Relaxed structures: RbCuO

In RbCuO, every O atom was replaced by S or Se. Each began in the structure of RbCuO, and the atoms and the lattice relaxed within its symmetry.

RbCuS (I4/mmm), relaxed in PBEsol:
{"group": "I4/mmm", "cell": {"a": 10.8, "c": 6.562}, "sites": [["Cu", "8h", 0.1261, 0.1261, 0.5], ["Rb", "8i", 0, 0.2969, 0], ["S", "8j", 0, 0.277, 0.5]]}

RbCuSe (I4/mmm), unstable to distortion according to a learned potential, relaxed in PBEsol:
{"group": "I4/mmm", "cell": {"a": 11.211, "c": 6.775}, "sites": [["Cu", "8h", 0.1191, 0.1191, 0.5], ["Rb", "8i", 0, 0.2935, 0], ["Se", "8j", 0, 0.2807, 0.5]]}

RbCuSe (I4/mmm), unstable to distortion according to a learned potential, relaxed in r2SCAN+D3(BJ)-ATM:
{"group": "I4/mmm", "cell": {"a": 11.166, "c": 6.813}, "sites": [["Cu", "8h", 0.1218, 0.1218, 0.5], ["Rb", "8i", 0, 0.2888, 0], ["Se", "8j", 0, 0.2826, 0.5]]}
